Relaxed structures: CeIrGe3

Films of CeIrGe3 with (100) faces were cut to different thicknesses. Each has the bulk's composition, and bare surfaces. The in-plane lattice was held at the bulk's, and all atoms relaxed.

The (100) surface of CeIrGe3 (I4mm), 4.4 Å film, spin-polarized, relaxed in PBEsol:
10
Lattice="4.3708 0 0 0 9.9599 0 0 0 15.1852" pbc="T T F"
Ge 0 2.376 6.048
Ge 2.185 0.845 6.339
Ge 0 7.231 6.508
Ce 2.185 4.913 6.923
Ir 2.185 8.379 6.899
Ir 0 3.399 8.286
Ce 0 9.893 8.262
Ge 2.185 2.251 8.678
Ge 0 5.825 8.846
Ge 2.185 7.356 9.137

The (100) surface of CeIrGe3 (I4mm), 8.7 Å film, spin-polarized, relaxed in PBEsol:
20
Lattice="4.3708 0 0 0 9.9599 0 0 0 19.5556" pbc="T T F"
Ge 2.185 0.831 6.334
Ge 0 2.41 6.275
Ge 0 7.366 6.406
Ir 2.185 8.424 6.739
Ce 2.185 4.996 6.831
Ge 2.185 2.245 8.567
Ir 0 3.325 8.612
Ce 0 9.906 8.589
Ge 0 5.711 8.767
Ge 2.185 7.253 8.794
Ge 2.185 0.731 10.789
Ge 0 2.273 10.762
Ir 2.185 8.305 10.944
Ce 2.185 4.926 10.966
Ge 0 7.225 10.988
Ce 0 0.016 12.725
Ir 0 3.444 12.816
Ge 2.185 2.386 13.149
Ge 0 5.81 13.222
Ge 2.185 7.39 13.28
